Crystal record: NbRuRhGa (F-43m)

NbRuRhGa was derived from ZrRuRhGa (F-43m) by replacing Zr by Nb.

How was it computed?
r2SCAN: meta-GGA DFT (our DFT code), gave the structure
HSE06: hybrid DFT (our DFT code), relaxed for itself
PBEsol: plane-wave DFT (VASP), relaxed for itself
PET-OMat-S: machine-learned potential, relaxed for itself

Computing times, on virtual CPUs of a shared Intel Xeon server
Method | k-points | One run
r2SCAN (our DFT code) | 10×10×10 | 52 s on 1 CPU
r2SCAN (VASP) | 10×10×10 | not given
PBEsol (VASP) | 10×10×10 | not given
TPSS (VASP) | 10×10×10 | not given
MS0 (VASP) | 10×10×10 | not given
HSE06 (our DFT code) | 8×8×8 | 81 s on 2 CPUs
HISS (our DFT code) | 8×8×8 | 76 s on 2 CPUs
PET-OMat-S | n/a | under 1 s on 1 CPU
PBEsol+DMFT (w2dynamics) | 16×16×16 | not given
One run is the wall time to compute the 4-atom cell from scratch, at fixed geometry with those k-points, plus any analysis of its bands, orbitals and charges, which differs between methods. DMFT's k-points and times are for primitive cells, which can have fewer atoms, and one run covers its bands and all the iterations of its loop.

A machine-learned potential finds that this structure, once disturbed, distorts and gains at least 42 meV per atom. The Fermi velocity is from interpolated bands, which at times puts it 10 to 20% too low. HSE06 tends to make a metal's bands too wide and its moments too large, so a GGA is often nearer to measurement. The density of states is a broadened average over interpolated bands, and can be 20% or more from the value at the Fermi level itself.

Where are the atoms?
{"space_group": "F-43m (No. 216)", "abc_angstrom": [6.18, 6.18, 6.18], "angles": [90, 90, 90], "sites": [["Ga", "4b", 0, 0, 0.5], ["Nb", "4a", 0, 0, 0], ["Ru", "4c", 0.25, 0.25, 0.25], ["Rh", "4d", 0.25, 0.25, 0.75]]}

What does the calculation predict?
Property | r2SCAN | HSE06 | PBEsol | PET-OMat-S
Formation energy (eV/atom) | −0.532 | −0.672 | −0.470 | −0.440
Volume per atom (Å³) | 14.75 | 14.60 | 14.52 | 15.15
Density of states at E_F (states/eV per atom) | 1.04 | 0.83 | 1.06 | n/a
Highest phonon at Γ (cm⁻¹) | 188 | 193 | 192 | 177
Mean Fermi velocity (10⁵ m/s) | 2.3 | 2.8 | 2.4 | n/a

It has no band gap in r2SCAN, and the states at the Fermi level are mainly Nb d, Rh d and Ru d. It has none in HSE06 or HISS either. Dynamical mean-field theory (PBEsol+DMFT in w2dynamics; U = 3 eV and J = 0.48 eV on Nb d; U = 4.5 eV and J = 0.67 eV on Rh d; U = 4.7 eV and J = 0.62 eV on Ru d) describes the paramagnet at 600 K. Such results depend on U and J. The paramagnet is a Fermi liquid. It has a mass enhancement of 1.2 and no large unscreened d moment.

What is known of its stability?
At 0 K, r2SCAN finds no imaginary vibration at the zone centre, though LDA in our DFT code finds it unstable against strain.